Relaxed structures: Mg2LaPt2

In Mg2LaPt2, one Pt atom in 10 was replaced by Co or Au. All runs used one cell of 25 atoms, in which the atoms and the lattice relaxed.

Mg2LaPt2 (I4/mmm), relaxed in PBEsol (our DFT code):
{"group": "I4/mmm", "cell": {"a": 4.075, "c": 12.461}, "sites": [["La", "2a", 0, 0, 0], ["Mg", "4d", 0, 0.5, 0.25], ["Pt", "4e", 0, 0, 0.3917]]}

Mg2LaPt2 (I4/mmm), relaxed in SG4 (VASP):
{"group": "I4/mmm", "cell": {"a": 4.069, "c": 12.473}, "sites": [["La", "2a", 0, 0, 0], ["Mg", "4d", 0, 0.5, 0.25], ["Pt", "4e", 0, 0, 0.3923]]}

Mg2LaPt2 (I4/mmm), relaxed in r2SCAN+rVV10 (our DFT code):
{"group": "I4/mmm", "cell": {"a": 4.103, "c": 12.404}, "sites": [["La", "2a", 0, 0, 0], ["Mg", "4d", 0, 0.5, 0.25], ["Pt", "4e", 0, 0, 0.3901]]}

Mg2LaPt2 (I4/mmm), relaxed in HSE06 (our DFT code):
{"group": "I4/mmm", "cell": {"a": 4.118, "c": 12.496}, "sites": [["La", "2a", 0, 0, 0], ["Mg", "4d", 0, 0.5, 0.25], ["Pt", "4e", 0, 0, 0.3902]]}

Co substituting for Pt in Mg2LaPt2 (I4/mmm), 1 in 10, relaxed in r2SCAN (our DFT code):
{"group": "I4", "cell": {"a": 9.224, "c": 12.323}, "sites": [["Co", "2a", 0, 0, 0.2019], ["La", "2a", 0, 0, 0.8001], ["La", "8c", 0.099, 0.2986, 0.2982], ["Mg", "4b", 0, 0.5, 0.0484], ["Mg", "8c", 0.0984, 0.803, 0.054], ["Mg", "8c", 0.1012, 0.8007, 0.5482], ["Pt", "2a", 0, 0, 0.4024], ["Pt", "8c", 0.0991, 0.2998, 0.6889], ["Pt", "8c", 0.0991, 0.2975, 0.9105]]}

Co substituting for Pt in Mg2LaPt2 (I4/mmm), 1 in 10, relaxed in PBEsol (our DFT code):
{"group": "I4", "cell": {"a": 9.122, "c": 12.33}, "sites": [["Co", "2a", 0, 0, 0.2019], ["La", "2a", 0, 0, 0.8001], ["La", "8c", 0.0991, 0.2985, 0.2982], ["Mg", "4b", 0, 0.5, 0.0482], ["Mg", "8c", 0.0983, 0.803, 0.0544], ["Mg", "8c", 0.1015, 0.8007, 0.5479], ["Pt", "2a", 0, 0, 0.4013], ["Pt", "8c", 0.0986, 0.2997, 0.6906], ["Pt", "8c", 0.0989, 0.2969, 0.9089]]}

Co substituting for Pt in Mg2LaPt2 (I4/mmm), 1 in 10, relaxed in SG4 (VASP):
{"group": "I4", "cell": {"a": 9.112, "c": 12.338}, "sites": [["Co", "2a", 0, 0, 0.202], ["La", "2a", 0, 0, 0.8], ["La", "8c", 0.0991, 0.2987, 0.2984], ["Mg", "4b", 0, 0.5, 0.0483], ["Mg", "8c", 0.0984, 0.8028, 0.0543], ["Mg", "8c", 0.1014, 0.8007, 0.5479], ["Pt", "2a", 0, 0, 0.4008], ["Pt", "8c", 0.0986, 0.2996, 0.6912], ["Pt", "8c", 0.0989, 0.2969, 0.9084]]}

Co substituting for Pt in Mg2LaPt2 (I4/mmm), 1 in 10, relaxed in r2SCAN+rVV10 (our DFT code):
{"group": "I4", "cell": {"a": 9.179, "c": 12.295}, "sites": [["Co", "2a", 0, 0, 0.2018], ["La", "2a", 0, 0, 0.8], ["La", "8c", 0.099, 0.2987, 0.2982], ["Mg", "4b", 0, 0.5, 0.0483], ["Mg", "8c", 0.0983, 0.8031, 0.0541], ["Mg", "8c", 0.1013, 0.8007, 0.5481], ["Pt", "2a", 0, 0, 0.4024], ["Pt", "8c", 0.0989, 0.2998, 0.6892], ["Pt", "8c", 0.0991, 0.2974, 0.9102]]}

Co substituting for Pt in Mg2LaPt2 (I4/mmm), 1 in 10, relaxed in HSE06 (our DFT code):
{"group": "I4", "cell": {"a": 9.201, "c": 12.393}, "sites": [["Co", "2a", 0, 0, 0.1979], ["La", "2a", 0, 0, 0.8009], ["La", "8c", 0.098, 0.2969, 0.2981], ["Mg", "4b", 0, 0.5, 0.0484], ["Mg", "8c", 0.0982, 0.803, 0.0536], ["Mg", "8c", 0.1015, 0.8006, 0.5489], ["Pt", "2a", 0, 0, 0.403], ["Pt", "8c", 0.0991, 0.3003, 0.6895], ["Pt", "8c", 0.0997, 0.2981, 0.9102]]}

Au substituting for Pt in Mg2LaPt2 (I4/mmm), 1 in 10, relaxed in r2SCAN (our DFT code):
{"group": "I4", "cell": {"a": 9.238, "c": 12.48}, "sites": [["Au", "2a", 0, 0, 0.1876], ["La", "2a", 0, 0, 0.7993], ["La", "8c", 0.1015, 0.3044, 0.3021], ["Mg", "4b", 0, 0.5, 0.052], ["Mg", "8c", 0.098, 0.7995, 0.5503], ["Mg", "8c", 0.1024, 0.7969, 0.047], ["Pt", "2a", 0, 0, 0.4099], ["Pt", "8c", 0.0995, 0.3015, 0.9103], ["Pt", "8c", 0.1021, 0.2995, 0.6901]]}

Au substituting for Pt in Mg2LaPt2 (I4/mmm), 1 in 10, relaxed in PBEsol (our DFT code):
{"group": "I4", "cell": {"a": 9.133, "c": 12.497}, "sites": [["Au", "2a", 0, 0, 0.1888], ["La", "2a", 0, 0, 0.7995], ["La", "8c", 0.1015, 0.3043, 0.3023], ["Mg", "4b", 0, 0.5, 0.0524], ["Mg", "8c", 0.0977, 0.7995, 0.5503], ["Mg", "8c", 0.1025, 0.7972, 0.0468], ["Pt", "2a", 0, 0, 0.4076], ["Pt", "8c", 0.0995, 0.302, 0.9085], ["Pt", "8c", 0.1025, 0.2992, 0.6919]]}

Au substituting for Pt in Mg2LaPt2 (I4/mmm), 1 in 10, relaxed in SG4 (VASP):
{"group": "I4", "cell": {"a": 9.119, "c": 12.51}, "sites": [["Au", "2a", 0, 0, 0.1893], ["La", "2a", 0, 0, 0.7995], ["La", "8c", 0.1014, 0.3042, 0.3023], ["Mg", "4b", 0, 0.5, 0.0525], ["Mg", "8c", 0.0977, 0.7994, 0.5504], ["Mg", "8c", 0.1025, 0.7972, 0.0468], ["Pt", "2a", 0, 0, 0.407], ["Pt", "8c", 0.0996, 0.3021, 0.9079], ["Pt", "8c", 0.1026, 0.2992, 0.6925]]}

Au substituting for Pt in Mg2LaPt2 (I4/mmm), 1 in 10, relaxed in r2SCAN+rVV10 (our DFT code):
{"group": "I4", "cell": {"a": 9.19, "c": 12.455}, "sites": [["Au", "2a", 0, 0, 0.1877], ["La", "2a", 0, 0, 0.7994], ["La", "8c", 0.1014, 0.3042, 0.3021], ["Mg", "4b", 0, 0.5, 0.0521], ["Mg", "8c", 0.0979, 0.7995, 0.5503], ["Mg", "8c", 0.1023, 0.797, 0.047], ["Pt", "2a", 0, 0, 0.4095], ["Pt", "8c", 0.0996, 0.3016, 0.91], ["Pt", "8c", 0.1022, 0.2995, 0.6904]]}

Au substituting for Pt in Mg2LaPt2 (I4/mmm), 1 in 10, relaxed in HSE06 (our DFT code):
{"group": "I4", "cell": {"a": 9.226, "c": 12.554}, "sites": [["Au", "2a", 0, 0, 0.1886], ["La", "2a", 0, 0, 0.7995], ["La", "8c", 0.1015, 0.3048, 0.3022], ["Mg", "4b", 0, 0.5, 0.0521], ["Mg", "8c", 0.0978, 0.7994, 0.5505], ["Mg", "8c", 0.1025, 0.7967, 0.0466], ["Pt", "2a", 0, 0, 0.4097], ["Pt", "8c", 0.0995, 0.3017, 0.9097], ["Pt", "8c", 0.1024, 0.2996, 0.6905]]}
